Relaxed structures: BaSrCuGe

The outermost plane of Ba on both faces of a (11-20) film of BaSrCuGe was replaced by Li, Ca or La. The film has 16 atoms in its cell. They relaxed, at the in-plane lattice that an earlier step gave it.

A (11-20) film of BaSrCuGe, about 9 Å thick (on the ordered crystal's own axes), relaxed in PBEsol:
16
Lattice="8.7072 -0.0045 0 -2.1417 7.1732 0 0 0 19.477" pbc="T T F"
Ba 7.411 3.506 6.269
Ge 6.209 0.563 6.474
Sr 3.695 2.41 6.609
Cu 4.766 5.501 6.76
Ba 0.052 0.019 8.626
Cu 5.951 1.723 8.67
Ge 5.322 4.116 8.664
Sr 2.566 5.923 8.712
Ge 6.393 0.529 10.813
Sr 3.637 2.336 10.765
Cu 4.88 5.31 10.807
Ba -1.019 3.606 10.851
Cu 5.837 1.915 12.717
Sr 2.624 5.996 12.868
Ge 5.138 4.149 13.003
Ba 6.34 7.093 13.208

A (11-20) film of BaSrCuGe, about 9 Å thick (on the ordered crystal's own axes), relaxed in r2SCAN:
16
Lattice="8.7072 -0.0045 0 -2.1417 7.1732 0 0 0 19.477" pbc="T T F"
Ba 7.437 3.508 6.158
Ge 6.179 0.557 6.416
Sr 3.671 2.421 6.533
Cu 4.766 5.511 6.731
Ba 0.064 0.04 8.608
Cu 5.95 1.711 8.647
Ge 5.333 4.105 8.628
Sr 2.571 5.908 8.708
Ge 6.404 0.518 10.849
Sr 3.642 2.321 10.769
Cu 4.879 5.298 10.83
Ba -1.007 3.626 10.869
Cu 5.837 1.925 12.746
Sr 2.601 6.008 12.944
Ge 5.108 4.144 13.061
Ba 6.366 7.095 13.319

A (11-20) film of BaSrCuGe, about 9 Å thick (on the ordered crystal's own axes), with Li for the outermost Ba, spin-polarized, relaxed in PBEsol:
16
Lattice="8.7072 -0.0045 0 -2.1417 7.1732 0 0 0 19.9376" pbc="T T F"
Sr 3.848 2.51 6.704
Ge 6.209 0.623 6.802
Cu 4.809 5.553 7.019
Li 7.067 3.176 7.058
Ba 0.063 0.051 8.823
Ge 5.36 4.122 8.856
Cu 5.992 1.738 8.957
Sr 2.625 5.988 8.986
Sr 3.695 2.401 10.951
Cu 4.922 5.325 10.98
Ge 6.431 0.535 11.081
Ba -1.008 3.638 11.115
Cu 5.88 1.967 12.918
Li 5.996 6.763 12.88
Ge 5.138 4.209 13.135
Sr 2.777 6.096 13.234

A (11-20) film of BaSrCuGe, about 9 Å thick (on the ordered crystal's own axes), with Li for the outermost Ba, spin-polarized, relaxed in r2SCAN (doubtful):
16
Lattice="8.7072 -0.0045 0 -2.1417 7.1732 0 0 0 19.9376" pbc="T T F"
Sr 3.838 2.536 6.619
Ge 6.187 0.616 6.773
Cu 4.819 5.558 7.002
Li 7.082 3.174 7.054
Ba 0.103 0.078 8.786
Ge 5.359 4.117 8.843
Cu 5.976 1.722 8.947
Sr 2.607 5.96 8.971
Sr 3.678 2.373 10.966
Cu 4.905 5.308 10.991
Ge 6.43 0.531 11.095
Ba -0.968 3.665 11.152
Cu 5.89 1.971 12.936
Li 6.011 6.761 12.884
Ge 5.116 4.203 13.164
Sr 2.767 6.123 13.318

A (11-20) film of BaSrCuGe, about 9 Å thick (on the ordered crystal's own axes), with Ca for the outermost Ba, relaxed in PBEsol:
16
Lattice="8.7072 -0.0045 0 -2.1417 7.1732 0 0 0 19.9376" pbc="T T F"
Ge 6.247 0.616 6.753
Sr 3.745 2.467 6.759
Ca 7.318 3.365 6.914
Cu 4.838 5.538 7.006
Cu 5.917 1.726 8.937
Ge 5.273 4.112 8.901
Sr 2.547 5.939 8.904
Ba -2.055 7.172 8.855
Ge 6.344 0.525 11.037
Sr 3.618 2.353 11.034
Cu 4.846 5.312 11.001
Ba -0.985 3.585 11.083
Cu 5.909 1.952 12.932
Ca 6.247 6.951 13.023
Ge 5.176 4.202 13.185
Sr 2.674 6.053 13.179

A (11-20) film of BaSrCuGe, about 9 Å thick (on the ordered crystal's own axes), with Ca for the outermost Ba, relaxed in r2SCAN:
16
Lattice="8.7072 -0.0045 0 -2.1417 7.1732 0 0 0 19.9376" pbc="T T F"
Ge 6.222 0.615 6.711
Sr 3.715 2.485 6.678
Ca 7.34 3.356 6.856
Cu 4.841 5.546 6.975
Ba 0.107 0.015 8.836
Cu 5.92 1.714 8.92
Ge 5.281 4.105 8.872
Sr 2.545 5.925 8.892
Sr 3.616 2.339 11.045
Cu 4.849 5.3 11.017
Ge 6.352 0.518 11.065
Ba -0.963 3.602 11.102
Cu 5.912 1.959 12.962
Ca 6.269 6.942 13.082
Ge 5.151 4.202 13.227
Sr 2.644 6.072 13.26

A (11-20) film of BaSrCuGe, about 9 Å thick (on the ordered crystal's own axes), with La for the outermost Ba, spin-polarized, relaxed in PBEsol:
16
Lattice="8.7072 -0.0045 0 -2.1417 7.1732 0 0 0 19.9376" pbc="T T F"
Ge 6.38 0.613 6.736
Sr 3.664 2.385 6.8
La 7.175 3.4 6.847
Cu 4.842 5.483 6.961
Ba 0.155 0.043 8.849
Cu 5.934 1.751 8.936
Ge 5.28 4.142 8.943
Sr 2.542 5.944 8.856
Ge 6.351 0.556 10.994
Cu 4.863 5.337 11.002
Sr 3.613 2.357 11.082
Ba -0.916 3.63 11.088
Cu 5.913 1.896 12.977
Sr 2.593 5.972 13.138
La 6.104 6.986 13.09
Ge 5.309 4.2 13.202

A (11-20) film of BaSrCuGe, about 9 Å thick (on the ordered crystal's own axes), with La for the outermost Ba, spin-polarized, relaxed in r2SCAN (doubtful):
16
Lattice="8.7072 -0.0045 0 -2.1417 7.1732 0 0 0 19.9376" pbc="T T F"
Ge 6.383 0.623 6.68
Sr 3.65 2.342 6.728
La 7.154 3.416 6.736
Cu 4.833 5.493 6.913
Ba 0.16 0.058 8.832
Sr 2.561 5.948 8.843
Cu 5.958 1.749 8.917
Ge 5.273 4.133 8.903
Ge 6.344 0.547 11.034
Cu 4.887 5.335 11.021
Sr 3.632 2.361 11.095
Ba -0.911 3.645 11.106
Cu 5.904 1.906 13.024
Sr 2.579 5.928 13.21
La 6.083 7.002 13.202
Ge 5.312 4.21 13.257
